Relaxed structures: ScSb3Se4Te2

One point defect at a time was put into ScSb3Se4Te2: Sb vacancy (site 2 of 3); H interstitial. The perfect cell has 30 atoms. Its lattice was held, and the atoms relaxed.

ScSb3Se4Te2 (Cm), relaxed in r2SCAN+D3(BJ) (VASP):
{"group": "Cm", "cell": {"a": 7.036, "b": 4.062, "c": 19.841, "beta": 96.79}, "sites": [["Sb", "2a", 0.1943, 0.5, 0.083], ["Sb", "2a", 0.1965, 0, 0.5902], ["Sb", "2a", 0.3009, 0.5, 0.4026], ["Sc", "2a", 0.3006, 0, 0.9013], ["Se", "2a", 0.3864, 0, 0.1587], ["Se", "2a", 0.3885, 0.5, 0.6665], ["Se", "2a", 0.4948, 0.5, 0.9836], ["Se", "2a", 0.4982, 0, 0.4952], ["Te", "2a", 0.1037, 0, 0.3112], ["Te", "2a", 0.107, 0.5, 0.8203]]}

ScSb3Se4Te2 (Cm), relaxed in PBE+D3(BJ) (VASP):
{"group": "Cm", "cell": {"a": 7.006, "b": 4.045, "c": 19.355, "beta": 96.93}, "sites": [["Sb", "2a", 0.1997, 0, 0.5999], ["Sb", "2a", 0.3027, 0.5, 0.408], ["Sb", "2a", 0.3051, 0, 0.9147], ["Sc", "2a", 0.1998, 0.5, 0.0996], ["Se", "2a", 0.0019, 0.5, 0.5054], ["Se", "2a", 0.0053, 0, 0.0168], ["Se", "2a", 0.1098, 0, 0.3285], ["Se", "2a", 0.1121, 0.5, 0.8356], ["Te", "2a", 0.3947, 0, 0.1838], ["Te", "2a", 0.398, 0.5, 0.6949]]}

A neutral Sb vacancy (site 2 of 3) in ScSb3Se4Te2 (Cm), 30-atom cell, spin-polarized, relaxed in r2SCAN+D3(BJ) (VASP):
29
Lattice="-6.0934 3.518 0 0 7.036 0 -2.0311 -1.1727 -19.702" pbc="T T T"
Se -4.06 2.337 -19.402
Se -6.099 5.869 -19.402
Se -2.023 5.868 -19.405
Sc -6.092 3.519 -17.776
Sc -2.03 3.517 -17.775
Sc -4.063 7.037 -17.775
Te -2.029 1.17 -16.172
Te -4.059 4.692 -16.174
Te -6.095 8.212 -16.172
Se -4.044 2.333 -13.046
Se -6.095 5.886 -13.046
Se -2.043 5.856 -12.994
Sb -6.065 3.535 -11.483
Sb -2.028 3.493 -11.479
Sb -4.082 7.051 -11.479
Se -2.025 1.154 -9.76
Se -4.052 4.697 -9.753
Se -6.106 8.223 -9.76
Sb -4.068 2.341 -7.88
Sb -6.1 5.861 -7.88
Te -6.149 3.486 -6.314
Te -2.036 3.547 -6.286
Te -4.039 7.017 -6.286
Se -2.027 1.162 -3.17
Se -4.049 4.699 -3.169
Se -6.1 8.218 -3.17
Sb -4.061 2.347 -1.682
Sb -6.091 5.864 -1.682
Sb -2.026 5.866 -1.665

A neutral Sb vacancy (site 2 of 3) in ScSb3Se4Te2 (Cm), 30-atom cell, spin-polarized, relaxed in PBE+D3(BJ) (VASP):
29
Lattice="-6.0677 3.5032 0 0 7.0064 0 -2.0226 -1.1677 -19.2139" pbc="T T T"
Se -4.045 2.334 -18.917
Se -6.069 5.84 -18.917
Se -2.022 5.839 -18.921
Sc -6.064 3.505 -17.321
Sc -2.022 3.5 -17.322
Sc -4.048 7.008 -17.322
Te -2.023 1.161 -15.689
Te -4.04 4.674 -15.691
Te -6.074 8.177 -15.689
Se -4.039 2.335 -12.811
Se -6.065 5.844 -12.811
Se -2.024 5.838 -12.764
Sb -6.034 3.523 -11.225
Sb -2.02 3.473 -11.224
Sb -4.07 7.024 -11.224
Se -2.022 1.134 -9.463
Se -4.012 4.69 -9.458
Se -6.096 8.191 -9.463
Sb -4.049 2.331 -7.632
Sb -6.074 5.838 -7.632
Te -6.24 3.404 -6.032
Te -2.027 3.671 -6.008
Te -3.902 6.918 -6.008
Se -2.017 1.172 -3.227
Se -4.045 4.671 -3.224
Se -6.062 8.177 -3.227
Sb -4.045 2.337 -1.699
Sb -6.066 5.838 -1.699
Sb -2.016 5.843 -1.688

A neutral H interstitial in ScSb3Se4Te2 (Cm), 30-atom cell, relaxed in r2SCAN+D3(BJ) (VASP):
31
Lattice="-6.0934 3.518 0 0 7.036 0 -2.0311 -1.1727 -19.702" pbc="T T T"
Se -4.101 2.365 -19.408
Se -6.14 5.888 -19.423
Se -2.078 5.898 -19.408
Sc -6.119 3.524 -17.817
Sc -2.084 3.57 -17.817
Sc -4.154 7.035 -17.805
Te -2.096 1.187 -16.258
Te -4.115 4.706 -16.183
Te -6.151 8.233 -16.183
H -7.194 5.28 -14.329
Se -6.229 5.837 -13.249
Se -4.018 2.418 -13.092
Se -1.99 5.943 -13.092
Sb -6.046 3.55 -11.591
Sb -2.024 3.62 -11.591
Sb -3.907 7.177 -11.555
Se -2.05 1.213 -9.795
Se -4.015 4.773 -9.718
Se -6.043 8.286 -9.718
Sb -4.052 2.427 -7.897
Sb -2 5.909 -7.897
Sb -6.093 5.915 -7.834
Te -6.045 3.579 -6.067
Te -1.999 3.606 -6.067
Te -4.043 7.099 -6.125
Se -2.084 1.194 -3.156
Se -4.109 4.716 -3.159
Se -6.14 8.233 -3.159
Sb -4.122 2.372 -1.669
Sb -6.152 5.881 -1.688
Sb -2.083 5.876 -1.669

A neutral H interstitial in ScSb3Se4Te2 (Cm), 30-atom cell, relaxed in PBE+D3(BJ) (VASP):
31
Lattice="-6.0677 3.5032 0 0 7.0064 0 -2.0226 -1.1677 -19.2139" pbc="T T T"
Se -4.074 2.349 -18.917
Se -6.115 5.863 -18.937
Se -2.069 5.884 -18.917
Sc -6.082 3.505 -17.357
Sc -2.073 3.567 -17.357
Sc -4.148 6.998 -17.336
Te -2.083 1.184 -15.791
Te -4.095 4.685 -15.693
Te -6.125 8.202 -15.693
H -7.143 5.269 -14.046
Se -4.011 2.401 -12.871
Se -6.134 5.852 -12.935
Se -1.993 5.913 -12.871
Sb -6.023 3.531 -11.335
Sb -2.02 3.605 -11.335
Sb -3.896 7.144 -11.298
Se -2.022 1.219 -9.517
Se -4.028 4.746 -9.473
Se -6.038 8.229 -9.473
Sb -4.036 2.412 -7.652
Sb -1.996 5.886 -7.652
Sb -6.067 5.891 -7.613
Te -4.03 7.067 -5.851
Te -6.043 3.558 -5.811
Te -2.007 3.574 -5.811
Se -2.077 1.188 -3.183
Se -4.09 4.695 -3.191
Se -6.114 8.201 -3.191
Sb -4.104 2.365 -1.668
Sb -6.124 5.857 -1.689
Sb -2.071 5.85 -1.668
